Relaxed structures: CdSnO3

In CdSnO3, one Sn atom in 8 was replaced by Si, V or Nb. All runs used one cell of 40 atoms, in which the atoms and the lattice relaxed.

Si substituting for Sn in CdSnO3 (Pnma), 1 in 8, relaxed in r2SCAN:
40
Lattice="-5.5389 -0.0206 -5.4231 5.5452 0.03 -5.4295 -0.0359 -7.8203 0.0068" pbc="T T T"
O 0.204 -1.785 -10.356
O -1.071 -7.459 -9.356
O -1.056 -4.321 -9.155
Cd 0.197 -5.938 -8.262
Cd -0.239 -1.915 -8.159
O 2.442 -5.86 -7.551
O -3.007 -5.88 -7.533
O 1.074 -3.394 -7.097
O 1.168 -0.502 -7.035
O -1.637 -0.495 -6.529
O 3.83 -3.485 -6.444
O -1.728 -3.427 -6.447
O 4.038 -0.375 -6.424
O -0.297 -5.87 -6.074
Cd -3.082 -1.904 -5.475
Cd 2.56 -1.897 -5.501
Cd 3.052 -5.907 -5.37
Sn -0.015 -3.905 -5.423
Sn 0.003 0.005 -5.426
Cd -2.59 -5.914 -5.345
O 0.267 -1.94 -4.772
O -4.067 -7.436 -4.422
O 1.699 -4.384 -4.399
O -3.859 -4.326 -4.401
O 1.607 -7.316 -4.317
O -1.198 -7.309 -3.81
O -1.103 -4.417 -3.749
O -2.471 -1.951 -3.295
O 2.978 -1.931 -3.312
Cd 0.209 -5.896 -2.686
Sn -2.787 -3.92 -2.708
Sn 2.755 -3.895 -2.711
Sn -2.769 -0.01 -2.712
Sn 2.773 0.015 -2.715
Cd -0.227 -1.873 -2.583
O 1.026 -3.49 -1.691
O 1.042 -0.352 -1.49
O -0.233 -6.026 -0.49
Sn -0.018 -3.91 0.003
Si 0 0 0

Si substituting for Sn in CdSnO3 (Pnma), 1 in 8, relaxed in PBEsol:
40
Lattice="-5.5339 -0.0209 -5.421 5.5436 0.0325 -5.4309 -0.0378 -7.8302 0.0084" pbc="T T T"
O 0.225 -1.783 -10.336
O -1.064 -7.453 -9.349
O -1.045 -4.344 -9.145
Cd 0.203 -5.948 -8.262
Cd -0.241 -1.918 -8.157
O -3.03 -5.886 -7.511
O 2.422 -5.866 -7.531
O 1.067 -3.384 -7.103
O 1.166 -0.522 -7.039
O -1.639 -0.516 -6.522
O 3.819 -3.47 -6.436
O -1.733 -3.415 -6.438
O 4.035 -0.391 -6.417
O -0.318 -5.878 -6.089
Cd -3.085 -1.907 -5.476
Cd 2.554 -1.894 -5.505
Cd 3.056 -5.911 -5.368
Sn -0.014 -3.909 -5.422
Sn 0.005 0.006 -5.426
Cd -2.582 -5.924 -5.338
O 0.29 -1.941 -4.754
O -4.063 -7.428 -4.427
O 1.705 -4.403 -4.406
O -3.847 -4.349 -4.407
O 1.611 -7.303 -4.322
O -1.194 -7.296 -3.804
O -1.095 -4.435 -3.741
O -2.45 -1.953 -3.313
O 3.002 -1.933 -3.333
Cd 0.213 -5.9 -2.687
Sn -2.786 -3.926 -2.706
Sn 2.753 -3.899 -2.711
Sn -2.767 -0.01 -2.711
Sn 2.772 0.016 -2.715
Cd -0.231 -1.871 -2.582
O 1.017 -3.475 -1.699
O 1.036 -0.365 -1.494
O -0.253 -6.036 -0.507
Sn -0.019 -3.915 0.004
Si 0 0 0

Si substituting for Sn in CdSnO3 (Pnma), 1 in 8, relaxed in HSE06:
40
Lattice="-5.5266 -0.0242 -5.4136 5.5346 0.034 -5.4217 -0.0412 -7.8158 0.0071" pbc="T T T"
O 0.208 -1.785 -10.34
O -1.073 -7.456 -9.34
O -1.055 -4.318 -9.142
Cd 0.185 -5.935 -8.246
Cd -0.227 -1.911 -8.151
O -3.005 -5.879 -7.525
O 2.435 -5.856 -7.544
O 1.069 -3.395 -7.087
O 1.169 -0.497 -7.022
O -1.633 -0.491 -6.52
O 3.821 -3.48 -6.435
O -1.728 -3.429 -6.436
O 4.031 -0.37 -6.415
O -0.298 -5.868 -6.06
Cd -3.068 -1.902 -5.463
Cd 2.565 -1.892 -5.488
Cd 3.035 -5.904 -5.365
Sn -0.017 -3.903 -5.414
Sn 0.004 0.005 -5.418
Cd -2.598 -5.914 -5.34
O 0.265 -1.938 -4.768
O -4.064 -7.436 -4.413
O 1.695 -4.377 -4.392
O -3.854 -4.326 -4.393
O 1.599 -7.315 -4.309
O -1.202 -7.309 -3.806
O -1.102 -4.411 -3.742
O -2.469 -1.95 -3.284
O 2.972 -1.927 -3.303
Cd 0.194 -5.895 -2.678
Sn -2.784 -3.92 -2.703
Sn 2.747 -3.891 -2.707
Sn -2.763 -0.012 -2.707
Sn 2.767 0.017 -2.711
Cd -0.218 -1.871 -2.582
O 1.022 -3.488 -1.686
O 1.04 -0.35 -1.488
O -0.242 -6.021 -0.488
Sn -0.021 -3.908 0.004
Si 0 0 0

V substituting for Sn in CdSnO3 (Pnma), 1 in 8, spin-polarized, relaxed in r2SCAN:
40
Lattice="-5.5409 -0.0058 -5.4298 5.5857 0.0125 -5.4755 -0.013 -7.8746 0.0048" pbc="T T T"
O 0.277 -1.924 -10.355
O -1.064 -7.453 -9.276
O -1.057 -4.387 -9.224
Cd 0.247 -5.924 -8.263
Cd -0.215 -1.941 -8.174
O -3.018 -5.905 -7.556
O 2.514 -5.914 -7.581
O 1.11 -3.453 -7.14
O 1.176 -0.499 -7.097
O -1.685 -3.457 -6.478
O 3.893 -3.44 -6.523
O -1.652 -0.475 -6.506
O 4.029 -0.383 -6.483
O -0.267 -5.909 -6.077
Sn 0.016 -3.934 -5.45
Cd -3.066 -1.94 -5.519
Cd 2.567 -1.936 -5.527
Sn 0.022 0.003 -5.453
Cd -2.535 -5.932 -5.374
Cd 3.098 -5.928 -5.381
O 0.299 -1.959 -4.824
O -3.997 -7.484 -4.418
O 1.684 -7.393 -4.395
O -3.861 -4.428 -4.377
O 1.717 -4.411 -4.422
O -1.144 -7.369 -3.804
O -1.078 -4.415 -3.76
O -2.482 -1.953 -3.32
O 3.049 -1.963 -3.345
Cd 0.247 -5.927 -2.727
Sn -2.777 -3.94 -2.712
Sn 2.786 -3.931 -2.735
Sn -2.77 -0.003 -2.715
Sn 2.793 0.006 -2.738
Cd -0.215 -1.944 -2.638
O 1.089 -3.48 -1.677
O 1.096 -0.414 -1.624
O -0.245 -5.944 -0.546
Sn -0.007 -3.937 0.002
V 0 0 0

V substituting for Sn in CdSnO3 (Pnma), 1 in 8, spin-polarized, relaxed in PBEsol:
40
Lattice="-5.535 -0.0066 -5.4298 5.5803 0.0139 -5.476 -0.0145 -7.8798 0.0053" pbc="T T T"
O 0.284 -1.91 -10.348
O -1.048 -7.455 -9.282
O -1.052 -4.412 -9.221
Cd 0.248 -5.93 -8.264
Cd -0.217 -1.943 -8.176
O 2.489 -5.918 -7.562
O -3.038 -5.909 -7.539
O 1.099 -3.441 -7.15
O 1.169 -0.519 -7.103
O -1.691 -3.443 -6.471
O 3.883 -3.422 -6.517
O -1.661 -0.488 -6.496
O 4.024 -0.388 -6.47
O -0.289 -5.914 -6.093
Sn 0.015 -3.936 -5.45
Cd -3.069 -1.942 -5.519
Cd 2.561 -1.93 -5.53
Sn 0.023 0.004 -5.453
Cd -2.531 -5.942 -5.371
Cd 3.1 -5.931 -5.381
O 0.32 -1.958 -4.807
O -3.993 -7.484 -4.43
O 1.692 -7.385 -4.404
O -3.852 -4.451 -4.383
O 1.722 -4.429 -4.43
O -1.138 -7.353 -3.797
O -1.068 -4.432 -3.75
O 3.069 -1.963 -3.362
O -2.458 -1.954 -3.338
Cd 0.248 -5.929 -2.724
Sn -2.775 -3.943 -2.712
Sn 2.783 -3.933 -2.735
Sn -2.767 -0.003 -2.715
Sn 2.79 0.007 -2.738
Cd -0.217 -1.942 -2.637
O 1.083 -3.46 -1.679
O 1.079 -0.417 -1.619
O -0.253 -5.962 -0.553
Sn -0.007 -3.94 0.003
V 0 0 0

V substituting for Sn in CdSnO3 (Pnma), 1 in 8, spin-polarized, relaxed in HSE06:
40
Lattice="-5.5257 -0.0083 -5.4218 5.5717 0.0152 -5.4687 -0.0166 -7.8697 0.005" pbc="T T T"
O 0.28 -1.92 -10.348
O -1.063 -7.453 -9.265
O -1.051 -4.378 -9.208
Cd 0.231 -5.92 -8.246
Cd -0.202 -1.938 -8.17
O -3.012 -5.903 -7.551
O 2.502 -5.911 -7.58
O 1.103 -3.454 -7.133
O 1.178 -0.496 -7.084
O -1.686 -3.462 -6.467
O 3.877 -3.446 -6.51
O -1.645 -0.472 -6.499
O 4.025 -0.376 -6.472
O -0.268 -5.906 -6.063
Cd -3.046 -1.939 -5.505
Cd 2.571 -1.935 -5.514
Cd -2.542 -5.927 -5.372
Cd 3.075 -5.924 -5.381
Sn 0.015 -3.931 -5.443
Sn 0.023 0.003 -5.445
O 0.297 -1.957 -4.822
O -3.996 -7.487 -4.414
O 1.675 -7.391 -4.386
O -3.847 -4.416 -4.375
O 1.715 -4.401 -4.418
O -1.148 -7.366 -3.802
O -1.074 -4.409 -3.753
O -2.473 -1.952 -3.305
O 3.042 -1.96 -3.334
Cd 0.231 -5.925 -2.716
Sn -2.771 -3.939 -2.708
Sn 2.778 -3.927 -2.732
Sn -2.763 -0.004 -2.711
Sn 2.786 0.008 -2.734
Cd -0.202 -1.943 -2.64
O 1.081 -3.484 -1.677
O 1.092 -0.41 -1.621
O -0.251 -5.943 -0.538
Sn -0.008 -3.935 0.002
V 0 0 0

Nb substituting for Sn in CdSnO3 (Pnma), 1 in 8, relaxed in r2SCAN:
40
Lattice="-5.6067 0 -5.4836 5.624 0.0033 -5.5011 -0.0024 -7.924 0.0024" pbc="T T T"
O 0.234 -1.924 -10.403
O -1.067 -7.494 -9.354
O -1.106 -4.47 -9.329
Cd 0.253 -5.915 -8.276
Cd -0.252 -1.987 -8.156
O 2.531 -5.953 -7.631
O -3.08 -5.949 -7.614
O 1.116 -3.495 -7.185
O 1.135 -0.484 -7.174
O -1.678 -3.483 -6.569
O -1.698 -0.477 -6.564
O 3.921 -3.493 -6.548
O 3.974 -0.43 -6.532
O -0.278 -5.948 -6.105
Cd 2.552 -1.982 -5.56
Sn 0.007 -3.96 -5.491
Cd -3.03 -2.008 -5.542
Sn 0.009 0.002 -5.492
Cd -2.537 -5.939 -5.422
Cd 3.045 -5.913 -5.44
O 0.293 -1.973 -4.878
O -3.959 -7.49 -4.45
O 1.713 -7.444 -4.418
O -3.906 -4.428 -4.434
O 1.693 -4.437 -4.413
O -1.12 -7.436 -3.809
O -1.101 -4.426 -3.797
O -2.516 -1.968 -3.351
O 3.095 -1.971 -3.369
Cd 0.267 -5.933 -2.826
Sn 2.812 0.002 -2.751
Sn -2.805 -3.962 -2.741
Sn 2.811 -3.96 -2.749
Cd -0.238 -2.006 -2.706
Sn -2.803 0 -2.742
O 1.121 -3.451 -1.653
O 1.082 -0.426 -1.628
O -0.219 -5.997 -0.58
Sn -0.001 -3.962 0.001
Nb 0 0 0

Nb substituting for Sn in CdSnO3 (Pnma), 1 in 8, relaxed in PBEsol:
40
Lattice="-5.5973 0.0002 -5.4783 5.6195 0.0039 -5.5009 -0.0026 -7.9283 0.003" pbc="T T T"
O 0.246 -1.919 -10.389
O -1.05 -7.495 -9.346
O -1.1 -4.502 -9.324
Cd 0.258 -5.921 -8.273
Cd -0.253 -1.986 -8.156
O -3.098 -5.951 -7.591
O 2.508 -5.957 -7.61
O 1.105 -3.485 -7.196
O 1.129 -0.501 -7.18
O -1.68 -3.466 -6.558
O 3.908 -3.476 -6.537
O -1.706 -0.49 -6.548
O 3.97 -0.436 -6.52
O -0.302 -5.952 -6.118
Cd 2.551 -1.975 -5.56
Sn 0.01 -3.962 -5.488
Cd -3.037 -2.007 -5.541
Sn 0.011 0.002 -5.49
Cd -2.531 -5.949 -5.416
Cd 3.056 -5.917 -5.435
O 0.321 -1.972 -4.858
O -3.95 -7.488 -4.456
O 1.725 -7.434 -4.428
O 1.699 -4.458 -4.419
O -3.889 -4.448 -4.439
O -1.109 -7.423 -3.796
O -1.086 -4.44 -3.78
O -2.489 -1.967 -3.367
O 3.118 -1.973 -3.385
Cd 0.272 -5.938 -2.821
Sn 2.81 0.002 -2.75
Sn -2.8 -3.964 -2.738
Sn 2.808 -3.962 -2.749
Cd -0.239 -2.003 -2.703
Sn -2.799 0 -2.739
O 1.12 -3.422 -1.652
O 1.07 -0.429 -1.63
O -0.226 -6.005 -0.588
Sn -0.001 -3.964 0.001
Nb 0 0 0

Nb substituting for Sn in CdSnO3 (Pnma), 1 in 8, relaxed in HSE06:
40
Lattice="-5.5948 -0.0029 -5.48 5.6099 0.0057 -5.4953 -0.0061 -7.9222 0.002" pbc="T T T"
O 0.23 -1.917 -10.404
O -1.067 -7.499 -9.352
O -1.097 -4.457 -9.315
Cd 0.234 -5.912 -8.261
Cd -0.242 -1.986 -8.156
O -3.076 -5.951 -7.617
O 2.516 -5.953 -7.635
O 1.104 -3.503 -7.186
O 1.133 -0.48 -7.168
O -1.686 -3.492 -6.559
O -1.695 -0.474 -6.561
O 3.9 -3.506 -6.533
O 3.968 -0.422 -6.522
O -0.283 -5.949 -6.092
Sn 0.005 -3.96 -5.487
Cd -3.008 -2.008 -5.529
Cd 2.557 -1.982 -5.545
Sn 0.008 0.001 -5.488
Cd -2.548 -5.937 -5.428
Cd 3.018 -5.911 -5.444
O 0.292 -1.971 -4.881
O -3.959 -7.498 -4.451
O 1.704 -7.445 -4.412
O -3.891 -4.414 -4.44
O 1.695 -4.427 -4.414
O -1.124 -7.439 -3.806
O -1.095 -4.417 -3.788
O 3.085 -1.968 -3.356
O -2.507 -1.966 -3.338
Cd 0.251 -5.933 -2.817
Sn -2.8 -3.963 -2.739
Sn 2.802 -3.958 -2.747
Cd -0.225 -2.007 -2.712
Sn -2.797 -0.001 -2.74
Sn 2.805 0.003 -2.748
O 1.106 -3.462 -1.659
O 1.076 -0.42 -1.621
O -0.221 -6.002 -0.57
Sn -0.003 -3.961 0.001
Nb 0 0 0
